Computed properties of LaV2CoIr (Cmcm)

This crystal was built from LaTi2Ir2 (I4/mmm) by replacing 50% of the Ir by Co in an ordered pattern, then replacing Ti by V.

The geometry is from r2SCAN (500 eV cutoff) under symmetry constraints. Values from the hybrid HSE06, PBEsol and the machine-learned potential MACE-MPA-0 follow a separate relaxation.

Computing times, on virtual CPUs of a shared AMD EPYC server
Method | k-points | One run
r2SCAN | 6×6×6 | 2 min on 1 CPU
PBEsol | 6×6×6 | 71 s on 1 CPU
r2SCAN+rVV10 | 6×6×6 | 96 s on 2 CPUs
HSE06 | 6×6×6 | 69 s on 8 CPUs
MACE-MPA-0 | n/a | under 1 s on 1 CPU
One run is the wall time to compute the 10-atom cell from scratch, at fixed geometry with those k-points, plus any analysis of its bands, orbitals and charges, which differs between methods.

The properties listed below are for a state with no moment on Co. HSE06 tends to make a metal's bands too wide and its moments too large, so a GGA is often nearer to measurement. The density of states is a broadened average over interpolated bands, and can be 20% or more from the value at the Fermi level itself.

{"space_group": "Cmcm (No. 63)", "abc_angstrom": [5.905, 10.14, 5.884], "angles": [90, 90, 90], "sites": [["V", "8e", 0.2406, 0, 0], ["La", "4c", 0, 0.7466, 0.25], ["Ir", "4c", 0, 0.3752, 0.25], ["Co", "4c", 0, 0.1084, 0.25]]}

Property | r2SCAN | HSE06 | PBEsol | MACE-MPA-0
Formation energy (eV/atom) | −0.273 | −0.184 | −0.260 | −0.274
Volume per atom (Å³) | 17.62 | 17.41 | 17.12 | 17.79
Bulk modulus (GPa) | n/a | n/a | 146 | 103
Density of states at E_F (states/eV per atom) | 0.74 | 0.59 | 0.79 | n/a
Shear modulus (GPa) | n/a | n/a | 50 | 33
Debye temperature from elasticity (K) | n/a | n/a | 297 | 243
Highest phonon at Γ (cm⁻¹) | 333 | n/a | 334 | 239

It has no band gap in r2SCAN. It has none in HSE06 either.

At 0 K, r2SCAN finds no imaginary vibration at the zone centre.